Sn2Zr3Se8 (C2/m)

The starting structure is a calculated one from the Alexandria database (agm005638270).

We optimised the atoms and lattice with plane-wave HSE06 in our DFT code, keeping the symmetry. We then ran r2SCAN+SOC (our DFT code) on the result. For comparison we relaxed it with r2SCAN (our DFT code).

Computing times, on virtual CPUs of a shared AMD EPYC server
Method | k-points | One run
HSE06 (our DFT code) | 4×4×4 | 54 s on 6 CPUs
r2SCAN (our DFT code) | 4×4×4 | 1.9 min on 1 CPU
r2SCAN+SOC (our DFT code) | 4×4×4 | 58 s on 6 CPUs
r2SCAN-L (VASP) | 4×4×4 | not given
HISS (our DFT code) | 3×3×3 | 82 s on 2 CPUs
One run is the wall time to compute the 13-atom cell from scratch, at fixed geometry with those k-points, plus any analysis of its bands, orbitals and charges, which differs between methods. Semilocal runs correct the energies, forces and stresses of HISS (our DFT code) for a coarse k-mesh, and a single run's time leaves them out.

The crystal is monoclinic (C2/m). Its primitive cell in fractional coordinates:
a, b, c = 8.391, 8.391, 6.761 Å; α, β, γ = 104.96°, 104.96°, 55.13°
Se 0.1056 0.1056 0.397
Se 0.8944 0.8944 0.603
Se 0.3892 0.3892 0.5676
Se 0.6108 0.6108 0.4324
Se 0.8663 0.351 0.9014
Se 0.1337 0.649 0.0986
Se 0.649 0.1337 0.0986
Se 0.351 0.8663 0.9014
Zr 0 0 0
Zr 0.7327 0.2673 0.5
Zr 0.2673 0.7327 0.5
Sn 0.2294 0.2294 0.8193
Sn 0.7706 0.7706 0.1807

Zr has 6 Se at 2.58 to 2.81 Å; Sn has 6 Se at 2.77 to 3.30 Å.

Property | Method and value
Band gap (eV) | HSE06 gives 1.14, r2SCAN gives 0.76, r2SCAN+SOC gives 0.79
Formation energy (eV/atom) | HSE06 gives −1.144, r2SCAN gives −1.166
Volume per atom (Å³) | HSE06 gives 28.74, r2SCAN gives 28.46
Harmonic-mean electron mass (m_e) | r2SCAN gives 0.398, r2SCAN+SOC gives 0.428
Harmonic-mean hole mass (m_e) | r2SCAN gives 0.44, r2SCAN+SOC gives 0.52

In HSE06 the gap is indirect. PBEsol in our DFT code disagrees on the band gap, giving 0.29 eV.

At 0 K, PBEsol in our DFT code finds no imaginary vibration at the zone centre.